Relaxed structures: Mo2IrPt5

Superlattices of Mo2IrPt5 and W2IrPt5 were built with (100) interfaces. Each has n planes of Mo and then n of W, and n was varied. Indices refer to the conventional cell of the ordered crystal (Amm2). On the hexagonal axes of the simpler crystal in which Pt and Ir aren't told apart, (100) is of the type {0001}. Each stands free: its atoms and lattice relaxed, so the two kinds of layer share one in-plane lattice. The two pure crystals are given unstrained, in the same structure.

MoWIrPt5 (Amm2), 1 + 1 superlattice, relaxed in PBEsol (VASP):
{"group": "Amm2", "cell": {"a": 4.554, "b": 5.477, "c": 9.569}, "sites": [["Ir", "2b", 0.5, 0, 0.8262], ["Mo", "2b", 0.5, 0, 0.3318], ["Pt", "2a", 0, 0, 0.1723], ["Pt", "4d", 0, 0.2438, 0.4165], ["Pt", "4e", 0.5, 0.2447, 0.5835], ["W", "2a", 0, 0, 0.6697]]}

MoWIrPt5 (Cm), 2 + 2 superlattice, relaxed in PBEsol (VASP):
{"group": "Cm", "cell": {"a": 9.559, "b": 5.477, "c": 9.118, "beta": 90.01}, "sites": [["Ir", "2a", 0.3262, 0.5, 0.1257], ["Ir", "2a", 0.3262, 0.5, 0.6243], ["Mo", "2a", 0.1693, 0.5, 0.8759], ["Mo", "2a", 0.3313, 0, 0.1241], ["Pt", "2a", 0.1721, 0, 0.8743], ["Pt", "2a", 0.1726, 0, 0.3757], ["Pt", "4b", 0.0835, 0.2552, 0.1255], ["Pt", "4b", 0.0835, 0.2558, 0.6245], ["Pt", "4b", 0.4166, 0.2443, 0.8746], ["Pt", "4b", 0.4167, 0.2441, 0.3754], ["W", "2a", 0.1698, 0.5, 0.3741], ["W", "2a", 0.3319, 0, 0.6259]]}

W2IrPt5 (Amm2), relaxed in PBEsol (VASP):
{"group": "Amm2", "cell": {"a": 4.565, "b": 5.48, "c": 9.567}, "sites": [["Ir", "2b", 0.5, 0, 0.8258], ["Pt", "2a", 0, 0, 0.1724], ["Pt", "4d", 0, 0.2432, 0.4164], ["Pt", "4e", 0.5, 0.2442, 0.5837], ["W", "2a", 0, 0, 0.6697], ["W", "2b", 0.5, 0, 0.332]]}
